Relaxed structures: Ba2Au3Zn4Ge

One point defect at a time was put into Ba2Au3Zn4Ge: Au-on-Zn antisite (site 1 of 3); Zn vacancy (site 2 of 3); Au interstitial. The perfect cell has 30 atoms. Its lattice was held, and the atoms relaxed.

Ba2Au3Zn4Ge (P-4m2), relaxed in r2SCAN:
{"group": "P-4m2", "cell": {"a": 4.61, "c": 10.559}, "sites": [["Au", "1a", 0, 0, 0], ["Au", "2g", 0, 0.5, 0.376], ["Ba", "2g", 0, 0.5, 0.7559], ["Ge", "1b", 0.5, 0.5, 0], ["Zn", "1c", 0.5, 0.5, 0.5], ["Zn", "1d", 0, 0, 0.5], ["Zn", "2g", 0, 0.5, 0.1237]]}

Ba2Au3Zn4Ge (P-4m2), relaxed in PBEsol:
{"group": "P-4m2", "cell": {"a": 4.547, "c": 10.512}, "sites": [["Au", "1a", 0, 0, 0], ["Au", "2g", 0, 0.5, 0.3745], ["Ba", "2g", 0, 0.5, 0.7557], ["Ge", "1b", 0.5, 0.5, 0], ["Zn", "1c", 0.5, 0.5, 0.5], ["Zn", "1d", 0, 0, 0.5], ["Zn", "2g", 0, 0.5, 0.1249]]}

A neutral Au-on-Zn antisite (site 1 of 3) in Ba2Au3Zn4Ge (P-4m2), 30-atom cell, relaxed in r2SCAN:
{"group": "C222", "cell": {"a": 6.52, "b": 19.559, "c": 10.559}, "sites": [["Au", "2a", 0, 0, 0], ["Au", "2c", 0, 0.5, 0.5], ["Au", "4g", 0, 0.3315, 0], ["Au", "4k", 0.25, 0.25, 0.3774], ["Au", "8l", 0.2355, 0.0873, 0.6322], ["Ba", "4k", 0.25, 0.25, 0.7539], ["Ba", "8l", 0.2458, 0.4178, 0.246], ["Ge", "2b", 0, 0.5, 0], ["Ge", "4g", 0, 0.1687, 0], ["Zn", "2d", 0, 0, 0.5], ["Zn", "4h", 0, 0.1678, 0.5], ["Zn", "4h", 0, 0.3354, 0.5], ["Zn", "4k", 0.25, 0.25, 0.1264], ["Zn", "8l", 0.2481, 0.0848, 0.8813]]}

A neutral Au-on-Zn antisite (site 1 of 3) in Ba2Au3Zn4Ge (P-4m2), 30-atom cell, relaxed in PBEsol:
{"group": "C222", "cell": {"a": 6.43, "b": 19.29, "c": 10.512}, "sites": [["Au", "2a", 0, 0, 0], ["Au", "2c", 0, 0.5, 0.5], ["Au", "4g", 0, 0.3271, 0], ["Au", "4k", 0.25, 0.25, 0.3846], ["Au", "8l", 0.2359, 0.0852, 0.6373], ["Ba", "4k", 0.25, 0.25, 0.7469], ["Ba", "8l", 0.2464, 0.418, 0.2428], ["Ge", "2b", 0, 0.5, 0], ["Ge", "4g", 0, 0.1728, 0], ["Zn", "2d", 0, 0, 0.5], ["Zn", "4h", 0, 0.164, 0.5], ["Zn", "4h", 0, 0.34, 0.5], ["Zn", "4k", 0.25, 0.25, 0.1365], ["Zn", "8l", 0.2499, 0.0867, 0.8842]]}

A neutral Zn vacancy (site 2 of 3) in Ba2Au3Zn4Ge (P-4m2), 30-atom cell, relaxed in r2SCAN:
{"group": "C222", "cell": {"a": 6.52, "b": 19.559, "c": 10.559}, "sites": [["Au", "2a", 0, 0, 0], ["Au", "4g", 0, 0.3383, 0], ["Au", "4k", 0.25, 0.25, 0.3662], ["Au", "8l", 0.2412, 0.4122, 0.623], ["Ba", "4k", 0.25, 0.25, 0.7639], ["Ba", "8l", 0.2437, 0.0815, 0.2546], ["Ge", "2b", 0, 0.5, 0], ["Ge", "4g", 0, 0.1626, 0], ["Zn", "2c", 0, 0.5, 0.5], ["Zn", "4h", 0, 0.1707, 0.5], ["Zn", "4h", 0, 0.3271, 0.5], ["Zn", "4k", 0.25, 0.25, 0.1153], ["Zn", "8l", 0.2479, 0.081, 0.8747]]}

A neutral Zn vacancy (site 2 of 3) in Ba2Au3Zn4Ge (P-4m2), 30-atom cell, relaxed in PBEsol:
{"group": "C222", "cell": {"a": 6.43, "b": 19.29, "c": 10.512}, "sites": [["Au", "2a", 0, 0, 0], ["Au", "4g", 0, 0.3397, 0], ["Au", "4k", 0.25, 0.25, 0.3622], ["Au", "8l", 0.244, 0.4124, 0.6214], ["Ba", "4k", 0.25, 0.25, 0.7654], ["Ba", "8l", 0.2448, 0.0818, 0.256], ["Ge", "2b", 0, 0.5, 0], ["Ge", "4g", 0, 0.1608, 0], ["Zn", "2c", 0, 0.5, 0.5], ["Zn", "4h", 0, 0.1721, 0.5], ["Zn", "4h", 0, 0.3263, 0.5], ["Zn", "4k", 0.25, 0.25, 0.1133], ["Zn", "8l", 0.2476, 0.0803, 0.8706]]}

A neutral Au interstitial in Ba2Au3Zn4Ge (P-4m2), 30-atom cell, relaxed in r2SCAN:
31
Lattice="4.6102 4.6102 0 -9.2203 4.6102 0 0 0 10.5595" pbc="T T T"
Ge -2.306 2.273 0.007
Au -9.214 4.61 0.023
Ge -2.329 6.94 0.003
Ge 2.299 2.301 0.221
Zn -2.298 4.606 1.102
Zn -6.959 4.552 1.41
Zn 2.359 4.659 1.411
Ba 0.031 2.299 2.633
Ba -4.646 6.919 2.629
Ba -0.004 6.915 2.575
Au -2.308 4.612 3.679
Au -6.869 4.561 4.063
Au 2.255 4.657 4.063
Zn -2.256 2.486 5.185
Zn -4.472 4.587 5.207
Zn -0.143 4.641 5.204
Zn -2.372 6.736 5.19
Zn -4.611 9.215 5.231
Zn 2.304 2.304 5.35
Au -0.002 2.4 6.535
Au -0.006 6.917 6.467
Au -4.624 6.821 6.554
Ba -6.929 4.089 7.773
Ba 2.315 5.136 7.767
Ba -2.307 4.61 8.017
Au 2.281 2.308 8.199
Zn -0.01 6.917 9.233
Zn -0.019 2.343 9.367
Zn -4.622 6.884 9.351
Au -4.741 4.568 10.541
Au 0.145 4.661 10.542

A neutral Au interstitial in Ba2Au3Zn4Ge (P-4m2), 30-atom cell, relaxed in PBEsol:
31
Lattice="4.5467 4.5467 0 -9.0934 4.5467 0 0 0 10.5123" pbc="T T T"
Au 0.008 0.007 0.048
Ge 2.262 2.266 0.259
Zn -2.27 4.543 1.021
Zn -6.877 4.499 1.471
Zn 2.337 4.584 1.465
Ba 0.024 2.272 2.633
Ba -4.577 6.82 2.627
Ba -0.002 6.818 2.57
Au -2.277 4.548 3.567
Au -6.752 4.474 4.076
Au 2.201 4.618 4.073
Zn -2.21 2.501 5.166
Zn -4.359 4.537 5.18
Zn 4.544 4.543 5.21
Zn -0.194 4.561 5.179
Zn -2.352 6.594 5.169
Zn 2.271 2.273 5.304
Au -0.007 6.822 6.423
Au 0.02 2.372 6.548
Au -4.579 6.721 6.56
Ba -6.833 4.036 7.677
Ba 2.276 5.06 7.672
Ba -2.279 4.548 7.998
Au 2.261 2.275 8.227
Zn -0.009 6.821 9.127
Zn -0.057 2.309 9.312
Zn -4.514 6.794 9.317
Ge -2.304 2.187 10.509
Au -4.721 4.489 10.482
Au 0.181 4.607 10.48
Ge -2.258 6.902 10.509
